Relaxed structures: C7H7NO2S4

In C7H7NO2S4, every S atom was replaced by Se or Te. Each began in the structure of C7H7NO2S4, and the atoms and the lattice relaxed within its symmetry.

C7H7NO2S4 (P21/c), relaxed in r2SCAN+D3(BJ) (our DFT code):
{"group": "P2_1/c", "cell": {"a": 6.23, "b": 3.956, "c": 40.279, "beta": 90.55}, "sites": [["C", "4e", 0.0546, 0.6071, 0.2135], ["C", "4e", 0.2391, 0.511, 0.0501], ["C", "4e", 0.2576, 0.6175, 0.2245], ["C", "4e", 0.2643, 0.6014, 0.6666], ["C", "4e", 0.3197, 0.0589, 0.1383], ["C", "4e", 0.3211, 0.1359, 0.5815], ["C", "4e", 0.4756, 0.6228, 0.9071], ["H", "4e", 0.0771, 0.5009, 0.7728], ["H", "4e", 0.1292, 0.2493, 0.9803], ["H", "4e", 0.158, 0.6176, 0.4621], ["H", "4e", 0.2661, 0.576, 0.5], ["H", "4e", 0.3128, 0.5233, 0.2483], ["H", "4e", 0.3453, 0.0024, 0.4197], ["H", "4e", 0.3774, 0.1409, 0.9684], ["N", "4e", 0.2341, 0.0498, 0.9777], ["O", "4e", 0.0462, 0.0514, 0.5424], ["O", "4e", 0.3647, 0.6863, 0.0327], ["S", "4e", 0.0005, 0.2291, 0.8255], ["S", "4e", 0.1352, 0.1518, 0.1063], ["S", "4e", 0.4161, 0.6894, 0.3697], ["S", "4e", 0.4484, 0.7094, 0.6983]]}

C7H7NO2S4 (P21/c), relaxed in rVV10 (our DFT code):
{"group": "P2_1/c", "cell": {"a": 6.205, "b": 4.012, "c": 40.424, "beta": 90.35}, "sites": [["C", "4e", 0.0562, 0.6023, 0.214], ["C", "4e", 0.2382, 0.5208, 0.0512], ["C", "4e", 0.2607, 0.6136, 0.2251], ["C", "4e", 0.2693, 0.6026, 0.6671], ["C", "4e", 0.3243, 0.1291, 0.5822], ["C", "4e", 0.3252, 0.0596, 0.1389], ["C", "4e", 0.47, 0.6156, 0.9065], ["H", "4e", 0.0774, 0.5059, 0.7724], ["H", "4e", 0.1254, 0.2458, 0.9781], ["H", "4e", 0.1572, 0.6295, 0.4618], ["H", "4e", 0.2614, 0.5688, 0.5], ["H", "4e", 0.3163, 0.5209, 0.249], ["H", "4e", 0.3386, 0.0111, 0.4191], ["H", "4e", 0.379, 0.1305, 0.9675], ["N", "4e", 0.2322, 0.045, 0.9769], ["O", "4e", 0.0419, 0.0441, 0.5439], ["O", "4e", 0.3614, 0.7026, 0.0337], ["S", "4e", 0.0008, 0.7335, 0.6749], ["S", "4e", 0.1373, 0.1524, 0.1069], ["S", "4e", 0.4073, 0.6925, 0.3693], ["S", "4e", 0.4553, 0.7121, 0.699]]}

C7H7NO2Se4 (P21/c), relaxed in rVV10 (our DFT code):
{"group": "P2_1/c", "cell": {"a": 6.377, "b": 4.066, "c": 41.778, "beta": 90.41}, "sites": [["C", "4e", 0.0486, 0.5935, 0.215], ["C", "4e", 0.2393, 0.521, 0.0477], ["C", "4e", 0.2461, 0.6163, 0.2258], ["C", "4e", 0.261, 0.5959, 0.665], ["C", "4e", 0.3137, 0.0555, 0.1375], ["C", "4e", 0.3223, 0.125, 0.578], ["C", "4e", 0.4792, 0.6058, 0.911], ["H", "4e", 0.0786, 0.5155, 0.7714], ["H", "4e", 0.1278, 0.2477, 0.979], ["H", "4e", 0.1611, 0.6192, 0.4624], ["H", "4e", 0.2613, 0.5669, 0.4994], ["H", "4e", 0.2989, 0.5314, 0.2493], ["H", "4e", 0.3539, 0.0232, 0.4233], ["H", "4e", 0.3765, 0.1366, 0.9686], ["N", "4e", 0.2328, 0.0512, 0.9773], ["O", "4e", 0.0489, 0.0466, 0.5403], ["O", "4e", 0.3598, 0.7025, 0.031], ["Se", "4e", 0.0205, 0.249, 0.3267], ["Se", "4e", 0.1172, 0.1453, 0.103], ["Se", "4e", 0.4035, 0.7037, 0.3713], ["Se", "4e", 0.4573, 0.6946, 0.6994]]}

C7H7NO2Se4 (P21/c), relaxed in HSE06+D3 (VASP):
{"group": "P2_1/c", "cell": {"a": 6.369, "b": 4.148, "c": 41.331, "beta": 90.42}, "sites": [["C", "4e", 0.0485, 0.6146, 0.2139], ["C", "4e", 0.2307, 0.5331, 0.0477], ["C", "4e", 0.2454, 0.6353, 0.2245], ["C", "4e", 0.2544, 0.5787, 0.6644], ["C", "4e", 0.306, 0.0692, 0.1367], ["C", "4e", 0.3121, 0.1161, 0.5779], ["C", "4e", 0.4905, 0.6007, 0.9112], ["H", "4e", 0.076, 0.0022, 0.2725], ["H", "4e", 0.1325, 0.2347, 0.9782], ["H", "4e", 0.1646, 0.6279, 0.4627], ["H", "4e", 0.2622, 0.5686, 0.4996], ["H", "4e", 0.2994, 0.5447, 0.2477], ["H", "4e", 0.3665, 0.0264, 0.4236], ["H", "4e", 0.378, 0.1193, 0.9684], ["N", "4e", 0.2354, 0.0415, 0.9772], ["O", "4e", 0.0426, 0.0299, 0.5401], ["O", "4e", 0.352, 0.7109, 0.0315], ["Se", "4e", 0.0223, 0.2222, 0.8269], ["Se", "4e", 0.112, 0.1605, 0.1028], ["Se", "4e", 0.4159, 0.7064, 0.3722], ["Se", "4e", 0.449, 0.6727, 0.6982]]}

C7H7NO2Te4 (P21/c), relaxed in rVV10 (our DFT code):
{"group": "P2_1/c", "cell": {"a": 6.778, "b": 4.23, "c": 42.749, "beta": 90.43}, "sites": [["C", "4e", 0.018, 0.068, 0.2838], ["C", "4e", 0.2018, 0.0859, 0.2727], ["C", "4e", 0.2364, 0.0703, 0.8355], ["C", "4e", 0.2368, 0.0279, 0.4568], ["C", "4e", 0.2878, 0.5687, 0.3627], ["C", "4e", 0.3133, 0.6098, 0.9271], ["C", "4e", 0.4987, 0.5862, 0.9163], ["H", "4e", 0.0989, 0.0581, 0.7287], ["H", "4e", 0.1349, 0.7434, 0.019], ["H", "4e", 0.1934, 0.0658, 0.0394], ["H", "4e", 0.2448, 0.5241, 0.7507], ["H", "4e", 0.2611, 0.061, 0.0015], ["H", "4e", 0.3798, 0.6791, 0.5274], ["H", "4e", 0.3857, 0.5407, 0.071], ["N", "4e", 0.242, 0.5809, 0.5219], ["O", "4e", 0.0575, 0.5364, 0.9636], ["O", "4e", 0.3527, 0.1989, 0.4735], ["Te", "4e", 0.0598, 0.7279, 0.6733], ["Te", "4e", 0.0898, 0.6552, 0.4011], ["Te", "4e", 0.4195, 0.2353, 0.1274], ["Te", "4e", 0.4298, 0.1719, 0.7968]]}

C7H7NO2Te4 (P21/c), relaxed in HSE06+D3 (VASP):
{"group": "P2_1/c", "cell": {"a": 6.768, "b": 4.314, "c": 42.907, "beta": 90.11}, "sites": [["C", "4e", 0.0284, 0.1542, 0.2846], ["C", "4e", 0.2123, 0.179, 0.2741], ["C", "4e", 0.2326, 0.0573, 0.4567], ["C", "4e", 0.2358, 0.0175, 0.837], ["C", "4e", 0.2853, 0.6157, 0.364], ["C", "4e", 0.3075, 0.5761, 0.9269], ["C", "4e", 0.4921, 0.555, 0.9163], ["H", "4e", 0.0856, 0.5374, 0.2288], ["H", "4e", 0.1382, 0.7398, 0.5204], ["H", "4e", 0.2091, 0.0731, 0.0394], ["H", "4e", 0.2572, 0.0846, 0.2517], ["H", "4e", 0.2643, 0.061, 0.0015], ["H", "4e", 0.3847, 0.6726, 0.5266], ["H", "4e", 0.3931, 0.5657, 0.0709], ["N", "4e", 0.2483, 0.5735, 0.5219], ["O", "4e", 0.0543, 0.002, 0.463], ["O", "4e", 0.35, 0.2149, 0.4734], ["Te", "4e", 0.0523, 0.6723, 0.6724], ["Te", "4e", 0.0888, 0.7019, 0.4011], ["Te", "4e", 0.4261, 0.2337, 0.6262], ["Te", "4e", 0.4311, 0.1002, 0.7996]]}

C7H7NO2Se4 (P21/c), held on the lattice of C7H7NO2S4, relaxed in r2SCAN+D3(BJ) (our DFT code) (doubtful):
{"group": "P2_1/c", "cell": {"a": 6.228, "b": 3.962, "c": 40.228, "beta": 90.51}, "sites": [["C", "4e", 0.0297, 0.0117, 0.7145], ["C", "4e", 0.23, 0.0019, 0.7262], ["C", "4e", 0.2328, 0.019, 0.5472], ["C", "4e", 0.2514, 0.6725, 0.6659], ["C", "4e", 0.3072, 0.5102, 0.638], ["C", "4e", 0.3179, 0.1746, 0.5779], ["C", "4e", 0.4798, 0.6613, 0.9107], ["H", "4e", 0.1006, 0.633, 0.7725], ["H", "4e", 0.1353, 0.2261, 0.4817], ["H", "4e", 0.1696, 0.5787, 0.461], ["H", "4e", 0.2673, 0.5648, 0.4994], ["H", "4e", 0.281, 0.1106, 0.7496], ["H", "4e", 0.3517, 0.5292, 0.9233], ["H", "4e", 0.3871, 0.1761, 0.9701], ["N", "4e", 0.2417, 0.0785, 0.978], ["O", "4e", 0.0392, 0.0814, 0.54], ["O", "4e", 0.3557, 0.661, 0.0298], ["Se", "4e", 0.0351, 0.1843, 0.3265], ["Se", "4e", 0.1097, 0.0951, 0.1032], ["Se", "4e", 0.4079, 0.6369, 0.3704], ["Se", "4e", 0.4447, 0.7077, 0.201]]}

C7H7NO2Se4 (P21/c), held on the lattice of C7H7NO2S4, relaxed in rVV10 (our DFT code):
{"group": "P2_1/c", "cell": {"a": 6.205, "b": 4.012, "c": 40.419, "beta": 90.34}, "sites": [["C", "4e", 0.0254, 0.0241, 0.7146], ["C", "4e", 0.2264, 0.011, 0.7266], ["C", "4e", 0.2333, 0.0164, 0.5476], ["C", "4e", 0.252, 0.6745, 0.6662], ["C", "4e", 0.3089, 0.5117, 0.6385], ["C", "4e", 0.3213, 0.1723, 0.578], ["C", "4e", 0.475, 0.6564, 0.9106], ["H", "4e", 0.1065, 0.6494, 0.7728], ["H", "4e", 0.132, 0.2248, 0.4807], ["H", "4e", 0.1684, 0.5815, 0.4609], ["H", "4e", 0.2644, 0.5599, 0.4994], ["H", "4e", 0.2775, 0.1216, 0.7499], ["H", "4e", 0.3453, 0.5229, 0.9229], ["H", "4e", 0.3881, 0.1742, 0.9697], ["N", "4e", 0.24, 0.0788, 0.9777], ["O", "4e", 0.0366, 0.0815, 0.5405], ["O", "4e", 0.3544, 0.6687, 0.03], ["Se", "4e", 0.0399, 0.1756, 0.3267], ["Se", "4e", 0.109, 0.0916, 0.1031], ["Se", "4e", 0.4012, 0.641, 0.3699], ["Se", "4e", 0.4463, 0.708, 0.202]]}

C7H7NO2Se4 (P21/c), held on the lattice of C7H7NO2S4, relaxed in HSE06+D3 (VASP):
{"group": "P2_1/c", "cell": {"a": 6.187, "b": 4.128, "c": 40.151, "beta": 90.54}, "sites": [["C", "4e", 0.0339, 0.5426, 0.2141], ["C", "4e", 0.2321, 0.516, 0.0479], ["C", "4e", 0.2345, 0.5607, 0.2259], ["C", "4e", 0.2525, 0.6264, 0.6656], ["C", "4e", 0.3082, 0.0308, 0.1379], ["C", "4e", 0.3177, 0.1396, 0.5784], ["C", "4e", 0.48, 0.6232, 0.91], ["H", "4e", 0.0956, 0.5779, 0.7729], ["H", "4e", 0.1307, 0.249, 0.9784], ["H", "4e", 0.1628, 0.6136, 0.4619], ["H", "4e", 0.2626, 0.5604, 0.4998], ["H", "4e", 0.2868, 0.0399, 0.7495], ["H", "4e", 0.352, 0.009, 0.4222], ["H", "4e", 0.3828, 0.1354, 0.9682], ["N", "4e", 0.2359, 0.0546, 0.977], ["O", "4e", 0.0384, 0.049, 0.5402], ["O", "4e", 0.3537, 0.7001, 0.0315], ["Se", "4e", 0.0331, 0.2271, 0.3271], ["Se", "4e", 0.1112, 0.1278, 0.1029], ["Se", "4e", 0.4062, 0.6741, 0.3703], ["Se", "4e", 0.4469, 0.7314, 0.7008]]}
